Computed properties of InScAlN3 (P21)

This crystal was derived from InGaAlN3 (P21; itself made from InGa2N3 by substitution) by replacing Ga by Sc.

PBEsol: plane-wave DFT (VASP), gave the structure
HSE06: hybrid DFT (VASP), at the PBEsol geometry
PET-OMat-S+D3(BJ): machine-learned potential, relaxed for itself

Computing times, on virtual CPUs of a shared server
Method | k-points | One run
PBEsol (VASP) | 5×5×5 | 3.7 min on 1 CPU
r2SCAN (VASP) | 5×5×5 | 5.3 min on 2 CPUs
HSE06 (VASP) | 3×3×3 | 4.4 min on 8 CPUs
PET-OMat-S+D3(BJ) | n/a | under 1 s on 1 CPU
One run is the wall time to compute the 12-atom cell from scratch, at fixed geometry with those k-points, plus any analysis of its bands, orbitals and charges, which differs between methods.

The crystal is monoclinic (P21). Its primitive cell in extended XYZ format, in Å:
12
Lattice="5.8755 0 0.009 0 5.2733 0 -2.93 0 5.0897" pbc="T T T"
N 2.127 4.653 3.338
N -1.032 4.483 1.851
N 0.819 2.016 1.761
N 3.977 1.846 3.247
N -1.085 4.734 4.966
N 4.03 2.097 0.133
Al -0.998 2.587 1.749
Al 3.944 5.224 3.349
Sc 2.012 2.546 3.396
Sc 0.934 5.182 1.702
In -1.007 2.554 5.062
In 3.952 5.191 0.037

Sc has 4 N at 2.09 to 2.11 Å; Al has 4 N at 1.89 to 1.90 Å; In has 4 N at 2.15 to 2.18 Å.

At 0 K, PBEsol finds no imaginary vibration at the zone centre.

Property | Method and value
Band gap (eV) | PBEsol gives 2.43, HSE06 gives 3.62
Formation energy (eV/atom) | PBEsol gives −1.086, PET-OMat-S+D3(BJ) gives −1.111
Volume per atom (Å³) | PBEsol gives 13.15, PET-OMat-S+D3(BJ) gives 13.23
Bulk modulus (GPa) | PET-OMat-S+D3(BJ) gives 152
Harmonic-mean electron mass (m_e) | PBEsol gives 0.443

In PBEsol the gap is indirect; the valence edge is mainly N p; the conduction edge is mainly N s and N p.